Relaxed structures: Ru2CoPdSi8

In Ru2CoPdSi8 at 6 GPa, every Co atom was replaced by Ir or Pt. Each began in the structure of Ru2CoPdSi8, and the atoms and the lattice relaxed at 6 GPa within its symmetry.

Ru2IrPdSi8 (R3m), at 6 GPa, relaxed in PBEsol (VASP):
{"group": "R3m", "cell": {"a": 3.806, "c": 41.975}, "sites": [["Ir", "3a", 0, 0, 0.2496], ["Pd", "3a", 0, 0, 0.5004], ["Ru", "3a", 0, 0, 0.7505], ["Ru", "3a", 0, 0, 0.9996], ["Si", "3a", 0, 0, 0.0576], ["Si", "3a", 0, 0, 0.1918], ["Si", "3a", 0, 0, 0.3088], ["Si", "3a", 0, 0, 0.4399], ["Si", "3a", 0, 0, 0.5599], ["Si", "3a", 0, 0, 0.6922], ["Si", "3a", 0, 0, 0.8074], ["Si", "3a", 0, 0, 0.9422]]}

Ru2PtPdSi8 (R3m), at 6 GPa, relaxed in PBEsol (VASP):
{"group": "R3m", "cell": {"a": 3.841, "c": 41.671}, "sites": [["Pd", "3a", 0, 0, 0.5004], ["Pt", "3a", 0, 0, 0.2495], ["Ru", "3a", 0, 0, 0.7506], ["Ru", "3a", 0, 0, 0.9994], ["Si", "3a", 0, 0, 0.0579], ["Si", "3a", 0, 0, 0.19], ["Si", "3a", 0, 0, 0.3113], ["Si", "3a", 0, 0, 0.4391], ["Si", "3a", 0, 0, 0.5595], ["Si", "3a", 0, 0, 0.6921], ["Si", "3a", 0, 0, 0.8076], ["Si", "3a", 0, 0, 0.9425]]}
